Relaxed structures: Sb4S3Te3

Films of Sb4S3Te3 with (010) faces were cut to different thicknesses. Each has the bulk's composition, and bare surfaces. Indices refer to the conventional cell of the ordered crystal (C2/m). The in-plane lattice was held at the bulk's, and all atoms relaxed.

Sb4S3Te3 (C2/m), relaxed in PBE (VASP):
{"group": "C2/m", "cell": {"a": 20.971, "b": 4.134, "c": 7.154, "beta": 95.19}, "sites": [["S", "2a", 0, 0, 0], ["S", "4i", 0.1589, 0.5, 0.8783], ["Sb", "4i", 0.0886, 0.5, 0.1701], ["Sb", "4i", 0.0936, 0, 0.7073], ["Te", "2d", 0, 0.5, 0.5], ["Te", "4i", 0.1725, 0, 0.3726]]}

The (010) surface of Sb4S3Te3 (C2/m), 4.1 Å film, relaxed in PBE (VASP):
20
Lattice="7.1535 0.0351 0 -2.0134 20.8683 0 0 0 15.041" pbc="T T F"
Te 4.132 7.025 5.246
Sb 1.779 8.643 5.244
Sb 3.361 12.26 5.244
Te 1.008 13.879 5.246
S -1.007 10.434 5.424
S 0.472 7.143 6.647
S 4.668 13.76 6.647
Sb 5.573 8.61 7.02
Sb -0.433 12.293 7.02
Te 2.57 10.452 7.308
Te 3.577 0.018 7.733
Sb 0.574 1.859 8.021
Sb 4.566 19.044 8.021
S 5.674 3.326 8.394
S -0.534 17.577 8.394
S 0 0 9.617
Sb 4.368 1.826 9.797
Te 2.015 3.444 9.795
Te 3.125 17.459 9.795
Sb 0.773 19.078 9.797

The (010) surface of Sb4S3Te3 (C2/m), 6.1 Å film, relaxed in PBE (VASP):
30
Lattice="7.1535 0.0351 0 -2.0134 20.8683 0 0 0 17.0819" pbc="T T F"
Te 3.577 0.018 6.366
Sb 0.733 1.967 6.635
Te 3.816 6.721 6.584
Sb 1.646 8.284 6.567
Sb 3.494 12.619 6.567
Te 1.324 14.182 6.584
Sb 4.407 18.936 6.635
S 5.893 3.258 6.713
S -1.007 10.434 6.747
S -0.753 17.646 6.713
S 0 0 8.541
Sb 4.524 1.751 8.541
Te 2.196 3.626 8.541
S 0.382 7.229 8.541
Sb 5.323 8.867 8.541
Te 2.57 10.452 8.541
Sb -0.182 12.037 8.541
S 4.758 13.675 8.541
Te 2.944 17.277 8.541
Sb 0.616 19.152 8.541
S -1.007 10.434 10.335
Sb 0.733 1.967 10.447
S 5.893 3.258 10.369
S -0.753 17.646 10.369
Sb 4.407 18.936 10.447
Te 3.816 6.721 10.498
Sb 1.646 8.284 10.515
Sb 3.494 12.619 10.515
Te 1.324 14.182 10.498
Te 3.577 0.018 10.716

The (010) surface of Sb4S3Te3 (C2/m), 8.2 Å film, relaxed in PBE (VASP):
40
Lattice="7.1535 0.0351 0 -2.0134 20.8683 0 0 0 19.1229" pbc="T T F"
Te 4.062 6.984 5.023
Sb 1.679 8.566 4.976
Sb 3.462 12.337 4.976
Te 1.079 13.919 5.023
S -1.007 10.434 5.123
S 0.413 7.146 6.495
S 4.727 13.757 6.495
Sb 5.475 8.646 6.773
Sb -0.335 12.258 6.773
Te 2.57 10.452 6.962
Te 3.577 0.018 7.53
Sb 0.644 1.835 7.523
Sb 4.496 19.068 7.523
S 5.717 3.299 7.703
S -0.577 17.605 7.703
S 0 0 9.146
Te 2.033 3.533 9.288
Te 3.107 17.371 9.288
Sb 4.481 2.009 9.387
Sb 0.659 18.894 9.387
Sb 1.666 8.46 9.736
Sb 3.474 12.443 9.736
Te 4.114 6.937 9.835
Te 1.026 13.967 9.835
S -1.007 10.434 9.977
S 0.43 7.171 11.42
S 4.71 13.733 11.42
Sb 5.503 8.634 11.6
Te 2.57 10.452 11.593
Sb -0.363 12.27 11.6
Te 3.577 0.018 12.161
Sb 0.672 1.823 12.35
Sb 4.468 19.08 12.35
S 5.734 3.323 12.628
S -0.594 17.58 12.628
S 0 0 14
Sb 4.468 1.903 14.147
Te 2.085 3.485 14.1
Te 3.055 17.418 14.1
Sb 0.672 19 14.147
